Relaxed structures: ZrSiC2

In ZrSiC2, every Zr atom was replaced by Ti, Hf or Ta. Each began in the structure of ZrSiC2, and the atoms and the lattice relaxed within its symmetry.

TaSiC2 (P3m1), relaxed in PBE (VASP):
{"group": "P3m1", "cell": {"a": 3.222, "c": 11.016}, "sites": [["C", "1a", 0, 0, 0.2521], ["C", "1b", "1/3", "2/3", 0.7505], ["C", "1c", "2/3", "1/3", 0.0256], ["C", "1c", "2/3", "1/3", 0.4782], ["Si", "1a", 0, 0, 0.4286], ["Si", "1c", "2/3", "1/3", 0.2001], ["Ta", "1b", "1/3", "2/3", 0.9408], ["Ta", "1c", "2/3", "1/3", 0.6762]]}
